Relaxed structures: ZrGeO4

In ZrGeO4, one Zr atom in 4 was replaced by Ca or Cd. All runs used one cell of 24 atoms, in which the atoms and the lattice relaxed.

Ca substituting for Zr in ZrGeO4 (I41/a), 1 in 4, spin-polarized, relaxed in r2SCAN:
24
Lattice="-2.4435 2.4663 5.3826 2.4435 -2.4663 5.3826 4.8965 4.9422 0" pbc="T T T"
O 3.665 4.171 1.671
O 1.092 0.816 1.876
Ge 2.446 0.002 2.705
Zr 0.002 2.469 2.691
O 1.629 3.603 3.52
O 3.273 6.277 3.52
O 1.705 -1.241 3.713
O 3.187 1.246 3.713
O 0.813 1.378 4.518
O 4.006 3.734 4.514
Ge -0.004 0.03 5.379
Zr 7.289 2.432 5.386
Zr 2.499 2.515 5.386
Ge 0.009 4.908 5.379
O 1.229 3.982 6.223
O 3.672 5.898 6.223
O 1.319 -0.771 6.266
O 3.573 0.776 6.266
O 3.68 3.242 7.054
O 1.356 1.655 7.259
Ge 4.894 2.473 8.068
Ca 2.451 4.94 8.059
O 1.636 1.093 9.9
O 3.339 3.679 9.896

Ca substituting for Zr in ZrGeO4 (I41/a), 1 in 4, spin-polarized, relaxed in PBEsol:
24
Lattice="-2.4469 2.4615 5.3278 2.4469 -2.4615 5.3278 4.9059 4.9352 0" pbc="T T T"
O 3.672 4.151 1.644
O 1.092 0.829 1.836
Ge 2.45 0.003 2.673
Zr 0.003 2.465 2.669
O 1.627 3.585 3.502
O 3.285 6.279 3.502
O 1.68 -1.235 3.684
O 3.22 1.241 3.684
O 0.823 1.371 4.454
O 3.985 3.739 4.452
Ge 0.002 0.027 5.324
Zr 7.315 2.444 5.33
Zr 2.491 2.497 5.33
Ge 0.004 4.902 5.324
O 1.326 -0.786 6.216
O 3.574 0.792 6.216
O 1.221 3.96 6.183
O 3.691 5.904 6.183
O 3.686 3.252 6.971
O 1.361 1.639 7.164
Ge 4.903 2.471 7.99
Ca 2.456 4.932 7.977
O 1.63 1.096 9.782
O 3.374 3.664 9.78

Ca substituting for Zr in ZrGeO4 (I41/a), 1 in 4, spin-polarized, relaxed in r2SCAN+D3(BJ)-ATM:
24
Lattice="-2.4403 2.4625 5.3663 2.4403 -2.4625 5.3663 4.8887 4.9333 0" pbc="T T T"
O 3.655 4.16 1.664
O 1.089 0.814 1.867
Ge 2.442 0.002 2.692
Zr 0.002 2.465 2.684
O 1.624 3.596 3.514
O 3.268 6.266 3.514
O 1.702 -1.239 3.702
O 3.182 1.243 3.702
O 0.812 1.374 4.503
O 3.998 3.729 4.494
Ge -0.004 0.028 5.363
Zr 7.279 2.428 5.37
Zr 2.494 2.51 5.37
Ge 0.008 4.901 5.363
O 1.317 -0.772 6.25
O 3.568 0.776 6.25
O 1.224 3.975 6.209
O 3.668 5.888 6.209
O 3.678 3.24 7.03
O 1.356 1.652 7.234
Ge 4.887 2.469 8.046
Ca 2.446 4.931 8.035
O 1.632 1.092 9.869
O 3.335 3.671 9.861

Cd substituting for Zr in ZrGeO4 (I41/a), 1 in 4, spin-polarized, relaxed in r2SCAN:
24
Lattice="-2.4318 2.4653 5.3812 2.4318 -2.4653 5.3812 4.8703 4.9374 0" pbc="T T T"
Zr 4.82 4.888 0.015
O 3.656 4.135 1.692
O 1.08 0.82 1.863
Ge 2.437 4.936 2.69
O 1.605 3.61 3.537
O 3.269 6.261 3.537
O 1.709 -1.256 3.683
O 3.158 1.259 3.683
O 0.839 1.358 4.519
O 3.999 3.714 4.511
Ge 0.024 0.001 5.385
Ge 4.843 0.002 5.385
Zr 2.485 2.518 5.396
O 1.187 3.976 6.228
O 3.687 5.896 6.228
O 1.33 -0.801 6.264
O 3.537 0.804 6.264
O 3.65 3.271 7.073
O 1.355 1.649 7.245
Ge 0.002 2.467 8.043
Zr 2.433 0.002 8.062
Cd 2.437 4.936 8.052
O 1.597 1.111 9.9
O 3.307 3.692 9.892

Cd substituting for Zr in ZrGeO4 (I41/a), 1 in 4, spin-polarized, relaxed in PBEsol:
24
Lattice="-2.4406 2.4551 5.3255 2.4406 -2.4551 5.3255 4.8959 4.9247 0" pbc="T T T"
Zr 4.872 4.9 0.004
O 3.673 4.121 1.662
O 1.09 0.838 1.823
Zr 0.004 2.459 2.665
Ge 2.452 4.921 2.682
O 1.613 3.577 3.511
O 3.29 6.265 3.511
O 1.663 -1.238 3.657
O 3.226 1.246 3.657
O 0.84 1.353 4.454
O 3.973 3.722 4.453
Ge 0.02 0.007 5.324
Ge 4.868 0 5.324
Zr 2.472 2.487 5.329
O 1.335 -0.81 6.21
O 3.553 0.817 6.21
O 1.194 3.948 6.188
O 3.709 5.894 6.188
O 3.671 3.266 6.988
O 1.358 1.624 7.149
Ge 0.004 2.459 7.967
Cd 2.452 4.921 7.97
O 1.608 1.109 9.78
O 3.371 3.665 9.778

Cd substituting for Zr in ZrGeO4 (I41/a), 1 in 4, spin-polarized, relaxed in r2SCAN+D3(BJ)-ATM:
24
Lattice="-2.4278 2.4626 5.3642 2.4278 -2.4626 5.3642 4.861 4.9308 0" pbc="T T T"
Zr 4.811 4.882 0.016
O 3.645 4.125 1.685
O 1.076 0.819 1.854
Ge 2.432 4.929 2.684
O 1.599 3.607 3.53
O 3.264 6.252 3.53
O 1.709 -1.254 3.671
O 3.149 1.257 3.671
O 0.84 1.353 4.504
O 3.992 3.71 4.491
Ge 0.025 -0.001 5.37
Ge 4.833 0.004 5.37
Zr 2.481 2.515 5.381
O 1.329 -0.802 6.246
O 3.529 0.805 6.246
O 1.179 3.968 6.214
O 3.685 5.89 6.214
O 3.646 3.271 7.05
O 1.355 1.646 7.219
Zr 2.429 0.001 8.037
Ge 0.001 2.464 8.009
Cd 2.432 4.929 8.025
O 1.59 1.112 9.868
O 3.299 3.686 9.855
